Relaxed structures: Ga6Al2P5Sb3

The amount of S in Ga6Al2P5Sb3 was varied, by putting it in place of one P atom (site 1 of 5) in cells of 48 and 16 atoms. In each cell the atoms and the lattice relaxed.

Ga6Al2P5Sb3 (R3m), relaxed in optPBE-vdW (VASP):
{"group": "R3m", "cell": {"a": 4.103, "c": 80.607}, "sites": [["Al", "3a", 0, 0, 0.3796], ["Al", "3a", 0, 0, 0.8756], ["Ga", "3a", 0, 0, 0.1236], ["Ga", "3a", 0, 0, 0.2476], ["Ga", "3a", 0, 0, 0.4957], ["Ga", "3a", 0, 0, 0.6276], ["Ga", "3a", 0, 0, 0.7516], ["Ga", "3a", 0, 0, 0.9996], ["P", "3a", 0, 0, 0.1534], ["P", "3a", 0, 0, 0.4091], ["P", "3a", 0, 0, 0.6571], ["P", "3a", 0, 0, 0.7813], ["P", "3a", 0, 0, 0.9052], ["Sb", "3a", 0, 0, 0.0329], ["Sb", "3a", 0, 0, 0.281], ["Sb", "3a", 0, 0, 0.529]]}

Ga6Al2P5Sb3 (R3m), relaxed in HSE06 (our DFT code):
{"group": "R3m", "cell": {"a": 4.046, "c": 79.63}, "sites": [["Al", "3a", 0, 0, 0.3793], ["Al", "3a", 0, 0, 0.8757], ["Ga", "3a", 0, 0, 0.1237], ["Ga", "3a", 0, 0, 0.2479], ["Ga", "3a", 0, 0, 0.4959], ["Ga", "3a", 0, 0, 0.6274], ["Ga", "3a", 0, 0, 0.7515], ["Ga", "3a", 0, 0, 0.9995], ["P", "3a", 0, 0, 0.1535], ["P", "3a", 0, 0, 0.409], ["P", "3a", 0, 0, 0.657], ["P", "3a", 0, 0, 0.7813], ["P", "3a", 0, 0, 0.9054], ["Sb", "3a", 0, 0, 0.0326], ["Sb", "3a", 0, 0, 0.2811], ["Sb", "3a", 0, 0, 0.5291]]}

S substituting for P (site 1 of 5) in Ga6Al2P5Sb3 (R3m), 6.67% S, relaxed in r2SCAN (our DFT code):
48
Lattice="6.0991 3.5213 0.0008 6.0991 -3.5213 0.0004 -2.0356 -1.1753 -26.3871" pbc="T T T"
Sb 2.031 -1.157 -23.788
Sb 6.112 -1.184 -23.787
Sb 4.049 2.338 -23.787
Al 4.064 -2.349 -22.776
Al 6.097 1.173 -22.776
Al 2.031 1.173 -22.704
P 4.064 -2.349 -20.413
S 2.03 1.172 -20.364
P 6.097 1.173 -20.413
Ga -0.11 -0.064 -19.633
Ga 4.172 -0.063 -19.633
Ga 8.13 0.124 -19.632
P 0.006 0.004 -17.3
P 4.054 0.004 -17.3
P 8.129 -0.013 -17.299
Ga 2.03 -1.181 -16.598
Ga 6.092 -1.173 -16.597
Ga 4.069 2.349 -16.597
P 2.032 -1.176 -14.24
P 6.097 -1.174 -14.24
P 4.066 2.348 -14.239
Ga 4.065 -2.348 -13.539
Ga 2.032 1.173 -13.543
Ga 6.098 1.173 -13.538
Sb 4.065 -2.348 -10.901
Sb 2.032 1.173 -10.904
Sb 6.098 1.173 -10.901
Al -0.001 -0.001 -9.847
Al 4.065 0 -9.847
Al 8.132 -0.001 -9.846
P 0 0 -7.482
P 4.066 0.001 -7.481
P 8.132 -0.001 -7.481
Ga 2.033 -1.174 -6.778
Ga 6.099 -1.174 -6.777
Ga 4.066 2.347 -6.774
Sb 2.033 -1.174 -4.128
Sb 6.099 -1.174 -4.127
Sb 4.066 2.347 -4.121
Ga 4.066 -2.345 -3.107
Ga 2.031 1.172 -3.107
Ga 6.101 1.173 -3.106
P 4.066 -2.343 -0.748
P 2.029 1.171 -0.748
P 6.103 1.172 -0.747
Ga 4.066 0.009 -0.067
Ga 8.14 -0.005 -0.066
Ga 6.09 3.516 -0.066

S substituting for P (site 1 of 5) in Ga6Al2P5Sb3 (R3m), 6.67% S, relaxed in PBEsol (our DFT code):
48
Lattice="6.078 3.5091 0.0012 6.0778 -3.5089 0.0006 -2.0299 -1.172 -26.3176" pbc="T T T"
Sb 2.024 -1.151 -23.733
Sb 6.093 -1.181 -23.732
Sb 4.033 2.328 -23.732
Al 4.05 -2.341 -22.714
Al 6.076 1.168 -22.713
Al 2.023 1.168 -22.635
P 4.049 -2.341 -20.354
P 6.075 1.168 -20.354
S 2.023 1.168 -20.292
Ga -0.102 -0.059 -19.578
Ga 4.148 -0.058 -19.577
Ga 8.102 0.112 -19.577
P 0.007 0.004 -17.247
P 4.037 0.004 -17.246
P 8.1 -0.014 -17.245
Ga 2.023 -1.179 -16.555
Ga 6.068 -1.168 -16.554
Ga 4.055 2.341 -16.554
P 2.024 -1.172 -14.2
P 6.075 -1.169 -14.2
P 4.052 2.339 -14.199
Ga 4.05 -2.34 -13.509
Ga 2.024 1.169 -13.515
Ga 6.076 1.169 -13.508
Sb 4.05 -2.34 -10.88
Sb 2.024 1.169 -10.884
Sb 6.077 1.169 -10.879
Al -0.002 -0.001 -9.817
Al 4.049 0 -9.816
Al 8.103 -0.002 -9.816
P -0.001 -0.001 -7.454
P 4.05 0 -7.453
P 8.103 -0.001 -7.453
Ga 2.024 -1.171 -6.766
Ga 6.076 -1.17 -6.766
Ga 4.051 2.339 -6.761
Sb 2.026 -1.17 -4.124
Sb 6.078 -1.17 -4.123
Sb 4.052 2.339 -4.115
Ga 4.052 -2.336 -3.097
Ga 2.023 1.168 -3.097
Ga 6.081 1.168 -3.096
P 4.052 -2.334 -0.744
P 2.021 1.167 -0.744
P 6.083 1.167 -0.743
Ga 4.051 0.01 -0.073
Ga 8.113 -0.006 -0.072
Ga 6.068 3.503 -0.072

S substituting for P (site 1 of 5) in Ga6Al2P5Sb3 (R3m), 6.67% S, relaxed in optPBE-vdW (VASP):
48
Lattice="6.19 3.5738 0.002 6.1901 -3.574 0.001 -2.0697 -1.195 -26.76" pbc="T T T"
Sb 2.058 -1.177 -24.114
Sb 6.2 -1.203 -24.113
Sb 4.106 2.371 -24.113
Al 4.122 -2.386 -23.102
Al 6.185 1.188 -23.101
Al 2.058 1.188 -23.027
P 4.122 -2.385 -20.72
S 2.057 1.188 -20.669
P 6.185 1.188 -20.719
Ga -0.115 -0.066 -19.911
Ga 4.234 -0.065 -19.91
Ga 8.251 0.125 -19.909
P 0.002 0.001 -17.543
P 4.11 0.002 -17.542
P 8.247 -0.016 -17.541
Ga 2.056 -1.202 -16.823
Ga 6.177 -1.192 -16.822
Ga 4.125 2.382 -16.821
P 2.06 -1.194 -14.433
P 6.186 -1.193 -14.432
P 4.124 2.381 -14.432
Ga 4.123 -2.384 -13.717
Ga 2.059 1.189 -13.72
Ga 6.187 1.189 -13.716
Sb 4.125 -2.384 -11.037
Sb 2.061 1.19 -11.039
Sb 6.188 1.19 -11.036
Al -0.003 -0.002 -9.982
Al 4.124 -0.001 -9.981
Al 8.252 -0.002 -9.98
P -0.001 -0.001 -7.6
P 4.126 0 -7.599
P 8.253 -0.001 -7.598
Ga 2.062 -1.193 -6.886
Ga 6.188 -1.192 -6.885
Ga 4.125 2.381 -6.881
Sb 2.063 -1.191 -4.193
Sb 6.19 -1.192 -4.192
Sb 4.128 2.383 -4.185
Ga 4.126 -2.38 -3.155
Ga 2.062 1.19 -3.155
Ga 6.192 1.189 -3.154
P 4.127 -2.377 -0.761
P 2.059 1.189 -0.761
P 6.195 1.189 -0.76
Ga 4.126 0.01 -0.066
Ga 8.262 -0.006 -0.065
Ga 6.181 3.569 -0.065

S substituting for P (site 1 of 5) in Ga6Al2P5Sb3 (R3m), 6.67% S, relaxed in HSE06 (our DFT code):
48
Lattice="6.1047 3.5245 0 6.1048 -3.5247 0 -2.0349 -1.1749 -26.4156" pbc="T T T"
Sb 2.035 -1.158 -23.812
Sb 6.119 -1.183 -23.812
Sb 4.055 2.341 -23.811
Al 4.07 -2.35 -22.804
Al 6.105 1.175 -22.804
Al 2.035 1.175 -22.734
P 4.07 -2.35 -20.441
S 2.035 1.175 -20.393
P 6.105 1.175 -20.441
Ga -0.105 -0.06 -19.663
Ga 4.174 -0.06 -19.663
Ga 8.139 0.12 -19.663
P 0.009 0.005 -17.322
P 4.06 0.005 -17.322
P 8.14 -0.011 -17.322
Ga 2.035 -1.181 -16.615
Ga 6.099 -1.172 -16.615
Ga 4.075 2.353 -16.615
P 2.035 -1.176 -14.251
P 6.104 -1.174 -14.251
P 4.071 2.35 -14.251
Ga 4.07 -2.35 -13.546
Ga 2.035 1.175 -13.549
Ga 6.105 1.175 -13.546
Sb 4.07 -2.349 -10.905
Sb 2.035 1.175 -10.907
Sb 6.105 1.175 -10.905
Al 0 0 -9.855
Al 4.07 0.001 -9.855
Al 8.14 -0.001 -9.855
P 0 0 -7.49
P 4.07 0.001 -7.49
P 8.14 0 -7.49
Ga 2.035 -1.175 -6.789
Ga 6.105 -1.175 -6.789
Ga 4.07 2.35 -6.785
Sb 2.035 -1.175 -4.135
Sb 6.105 -1.175 -4.135
Sb 4.07 2.35 -4.129
Ga 4.07 -2.347 -3.113
Ga 2.033 1.174 -3.113
Ga 6.107 1.174 -3.113
P 4.07 -2.345 -0.747
P 2.031 1.172 -0.747
P 6.109 1.172 -0.747
Ga 4.07 0.01 -0.067
Ga 8.148 -0.005 -0.067
Ga 6.096 3.52 -0.066

S substituting for P (site 1 of 5) in Ga6Al2P5Sb3 (R3m), 20% S, relaxed in r2SCAN (our DFT code):
16
Lattice="-4.1037 0 0.0001 2.0519 3.5539 0 2.0514 -1.1844 -26.1006" pbc="T T T"
Sb 0 2.37 -23.445
Al 2.051 1.185 -22.454
S 2.052 1.185 -20.148
Ga 0 0 -19.535
P 0 0 -17.174
Ga 0 2.369 -16.486
P 0 2.369 -14.124
Ga 2.052 1.185 -13.433
Sb -2.052 1.185 -10.79
Al 0 0 -9.76
P 0 0 -7.392
Ga 0 2.369 -6.697
Sb 0 2.369 -4.043
Ga -2.052 1.185 -3.047
P -2.052 1.185 -0.684
Ga 0 0 -0.016

S substituting for P (site 1 of 5) in Ga6Al2P5Sb3 (R3m), 20% S, relaxed in PBEsol (our DFT code):
16
Lattice="-4.0892 0 0.0001 2.0446 3.5413 0 2.0443 -1.1803 -26.0183" pbc="T T T"
Sb 0 2.361 -23.378
Al 2.045 1.18 -22.379
S 2.044 1.181 -20.071
Ga 0 0 -19.463
P 0 0 -17.108
Ga 0 2.361 -16.435
P -0.001 2.361 -14.078
Ga 2.044 1.181 -13.4
Sb -2.045 1.181 -10.765
Al 0 0 -9.726
P 0 0 -7.36
Ga 0 2.361 -6.686
Sb 0 2.361 -4.038
Ga -2.044 1.18 -3.039
P -2.044 1.18 -0.681
Ga 0 0 -0.025

S substituting for P (site 1 of 5) in Ga6Al2P5Sb3 (R3m), 20% S, relaxed in optPBE-vdW (VASP):
16
Lattice="-4.1651 0 0.0001 2.0825 3.6071 0 2.0821 -1.2021 -26.5595" pbc="T T T"
Sb 0 2.405 -23.878
Al 2.082 1.203 -22.881
S 2.082 1.203 -20.548
Ga 0 0 -19.85
P 0 0 -17.447
Ga 0 2.405 -16.735
P 0 2.405 -14.343
Ga 2.082 1.202 -13.636
Sb -2.083 1.202 -10.948
Al 0 0 -9.917
P 0 0 -7.532
Ga 0 2.405 -6.83
Sb 0 2.405 -4.131
Ga -2.083 1.202 -3.12
P -2.083 1.202 -0.72
Ga 0 0 -0.04

S substituting for P (site 1 of 5) in Ga6Al2P5Sb3 (R3m), 20% S, relaxed in HSE06 (our DFT code):
16
Lattice="-4.1028 0 0.0001 2.0514 3.5532 0 2.051 -1.1841 -26.1257" pbc="T T T"
Sb 0 2.369 -23.453
Al 2.051 1.185 -22.468
S 2.051 1.185 -20.168
Ga 0 0 -19.582
P 0 0 -17.208
Ga 0 2.369 -16.513
P 0 2.369 -14.143
Ga 2.051 1.185 -13.445
Sb -2.052 1.184 -10.797
Al 0 0 -9.77
P 0 0 -7.402
Ga 0 2.369 -6.698
Sb 0 2.369 -4.044
Ga -2.051 1.184 -3.046
P -2.051 1.184 -0.677
Ga 0 0 0.002
